Orthorhombic CsHgVF6 from first principles

The starting structure is that of CsCuFeF6 (Imma), with Fe replaced by V, and Cu replaced by Hg.

VASP relaxed the atoms and the lattice in PBE+U, with PBE PAW potentials (F, V_pv, Cs_sv, Hg), a 520 eV cutoff, Gaussian smearing of 0.05 eV, U = 3.25 eV on V d and 4×4×4 k-points along the computed cell's own vectors. r2SCAN was run once at that geometry, with no U, from the same starting spins. The spins are collinear and spin–orbit coupling is left out, so no moment has an orbital part. An atom's moment is the part within a sphere round it, so the atoms' moments needn't add up to the cell's. In a test, such moments on V to Ni lay typically 0.2 to 0.4 μB from measured ordered moments. In a test, a search of spin orders like the one below ended with antiparallel spins for three in four known antiferromagnets, and with parallel ones for seven in eight ferromagnets.

Computing times, on virtual CPUs of a shared Intel Xeon server
Method | k-points | Work | Runs | Total CPU time
PBE+U (VASP) | 4×4×4 | 1 cell of 18 atoms, relaxed | 8 | 8.3 h
r2SCAN (VASP) | 4×4×4 | 1 cell of 18 atoms, fixed geometry | 1 | 4.1 h
A total includes any relaxation, mostly from another method's geometry, and further runs for band edges, spin states, other properties or references, whose cells and meshes can differ.

The atoms moved far, or the cell changed much in shape, as it relaxed. So its bonds may not be those of the starting structure. The PBE+U formation energy is against the pure elements, each relaxed by the same method but with no U on V. It includes the fitted corrections of Wang et al. (2021) that the Materials Project uses: −0.462 eV for each F and −1.700 eV for each V. In a test on known compounds, such values lay typically 0.05 eV per atom from measured enthalpies, and over 0.18 in one case of ten. It doesn't show whether the crystal is stable against other compounds.

The crystal is orthorhombic (Imma). Its 18-atom cell in extended XYZ format, in Å:
18
Lattice="-3.8849 3.9438 5.3495 3.8849 -3.9438 5.3495 3.8849 3.9438 -5.3495" pbc="T T T"
F 3.885 1.972 5.028
F 3.885 1.972 1.574
F 2.511 4.038 3.969
F 1.374 3.85 -1.381
F -2.511 4.038 3.969
F 2.511 -0.094 3.969
F 0 1.972 0.322
F 0 1.972 3.775
F 1.374 -0.094 1.381
F 2.511 0.094 6.73
F 6.396 -0.094 1.381
F 1.374 4.038 1.381
V 0 3.944 0
V 0 0 0
Cs 0 1.972 6.943
Cs 3.885 1.972 -1.594
Hg -1.942 1.972 2.675
Hg 1.942 1.972 2.675

Spin moments in μB, in the same order of atoms:
PBE+U: 0.00 0.00 0.01 −0.01 0.01 −0.01 0.00 0.00 0.01 −0.01 0.01 −0.01 1.87 −1.87 0.00 0.00 0.00 0.00
r2SCAN: 0.00 0.00 0.01 −0.01 0.01 −0.01 0.00 0.00 0.01 −0.01 0.01 −0.01 1.80 −1.80 0.00 0.00 0.00 0.00

Property | Method and value
Net spin moment of the 18-atom cell | PBE+U gives 0.00 μB, r2SCAN gives 0.00 μB
Formation energy | PBE+U gives −2.741 eV/atom
Volume | PBE+U gives 18.21 Å³ per atom

In PBE+U the state given has antiparallel spins that cancel, and a gap at the computed k-points. Its spins started with sizes of 3 μB on V. The crystal was first relaxed from a start with parallel spins, and one other pattern of signs was then tried at that geometry. That lay 3 meV per atom of V below the first state, so it was relaxed in its turn and is the one given. The first had parallel spins, with a net moment of 4.00 μB for this cell. So small a difference leaves the true order open. The relaxation kept the symmetry of the atoms and their starting spins. Any distortions of under 0.02 Å were then averaged out.